Computed properties of ZrVFe3Co (R3m)

This crystal was derived from ZrNbCo4 (F-43m) by replacing 75% of the Co by Fe in an ordered pattern, then replacing Nb by V.

The geometry is from PBEsol (VASP, 500 eV cutoff) under symmetry constraints. Values from the machine-learned potential PET-OMat-S follow a separate relaxation.

Computing times, on virtual CPUs of a shared Intel Xeon server
Method | k-points | One run
PBEsol (VASP) | 7×7×7 | not given
r2SCAN (GPAW) | 7×7×7 | 95 min on 8 CPUs
PET-OMat-S | n/a | under 1 s on 1 CPU
PBEsol+DMFT (w2dynamics) | 12×12×12 | not given
One run is the wall time to compute the 12-atom cell from scratch, at fixed geometry with those k-points, plus any analysis of its bands, orbitals and charges, which differs between methods. DMFT's k-points and times are for primitive cells, which can have fewer atoms, and one run covers its bands and all the iterations of its loop.

Bulk ZrVFe3Co was computed with one antiparallel order, which can lower its symmetry. At its relaxed geometry under PBEsol, the parallel order ends within 15 meV per magnetic atom, so the true order is left open.

The crystal is trigonal, R3m (No. 160, hexagonal axes), with a = 4.668 Å, c = 11.833 Å. Its sites are Fe 9b (0.1671, 0.3342, 0.2060); Co 3a (0, 0, 0.3744); Zr 3a (0, 0, 0.0010); V 3a (0, 0, 0.7568).

Formation energy (eV/atom): PET-OMat-S gives −0.162
Volume per atom (Å³): PET-OMat-S gives 13.30
Bulk modulus (GPa): PET-OMat-S gives 145

Dynamical mean-field theory (PBEsol+DMFT in w2dynamics; U = 7.3 eV and J = 0.88 eV on Co d; U = 6.6 eV and J = 0.82 eV on Fe d; U = 4.9 eV and J = 0.64 eV on V d) describes the paramagnet at 600 K. Such results depend on U and J. The paramagnet is a Fermi liquid. It has a mass enhancement of 1.8 and no large unscreened d moment.

At 0 K, PET-OMat-S finds no imaginary vibration in a supercell of 48 atoms.